Crystal record: Ta5Rh (P4/mmm)

The starting structure is a calculated one from the Alexandria database (agm003201690).

How was it computed?
Our DFT code relaxed the cell in r2SCAN, with our DFT code's soft PAW datasets, plane waves to 500 eV, Gaussian smearing of 0.1 eV. That geometry also served for the hybrid HSE06 (our DFT code). A copy was also relaxed with PBEsol (our DFT code) and the machine-learned potential PET-OMAD-S.

Computing times, on virtual CPUs of a shared AMD EPYC server
Method | k-points | One run
r2SCAN (our DFT code) | 11×11×4 | 50 s on 1 CPU
r2SCAN (VASP) | 11×11×4 | not given
PBEsol (our DFT code) | 11×11×4 | 21 s on 1 CPU
MS-B86bl (VASP) | 11×11×4 | not given
r2SCAN+D3(BJ)-ATM (our DFT code) | 11×11×4 | 20 s on 1 CPU
HSE06 (our DFT code) | 10×10×4 | 40 s on 6 CPUs
PET-OMAD-S | n/a | under 1 s on 1 CPU
PBEsol+DMFT (w2dynamics) | 10×10×4 | not given
One run is the wall time to compute the 6-atom cell from scratch, at fixed geometry with those k-points, plus any analysis of its bands, orbitals and charges, which differs between methods. DMFT's k-points and times are for primitive cells, which can have fewer atoms, and one run covers its bands and all the iterations of its loop.

HSE06 tends to make a metal's bands too wide and its moments too large, so a GGA is often nearer to measurement. The density of states is a broadened average over interpolated bands, and can be 20% or more from the value at the Fermi level itself.

What does the calculation predict?
Formation energy (eV/atom): r2SCAN gives −0.201, PBEsol gives −0.186, PET-OMAD-S gives −0.176
Volume per atom (Å³): r2SCAN gives 17.25, PBEsol gives 16.93, PET-OMAD-S gives 16.96
Bulk modulus (GPa): PBEsol gives 225, PET-OMAD-S gives 199
Density of states at E_F (states/eV per atom): r2SCAN gives 0.77, HSE06 gives 0.64, PBEsol gives 0.79
Shear modulus (GPa): PBEsol gives 66, PET-OMAD-S gives 50
Debye temperature from elasticity (K): PBEsol gives 262, PET-OMAD-S gives 229
Highest phonon at Γ (cm⁻¹): PBEsol gives 187, PET-OMAD-S gives 180

It has no band gap in r2SCAN, and the states at the Fermi level are mainly Ta d. It has none in HSE06 either. Dynamical mean-field theory (PBEsol+DMFT in w2dynamics; U = 4.5 eV and J = 0.67 eV on Rh d) describes the paramagnet at 600 K. Such results depend on U and J. The paramagnet is a Fermi liquid. It has a mass enhancement of 1.0 and no large unscreened d moment.

What is known of its stability?
At 0 K, PBEsol finds no imaginary vibration at the zone centre.

Where are the atoms?
The crystal is tetragonal (P4/mmm). Its primitive cell in POSCAR format:
Ta5Rh
1.0
3.2547 0 0
0 3.2547 0
0 0 9.7677
Rh Ta
1 5
Direct
0.5 0.5 0.5
0 0 0
0 0 0.3394
0 0 0.6606
0.5 0.5 0.1704
0.5 0.5 0.8296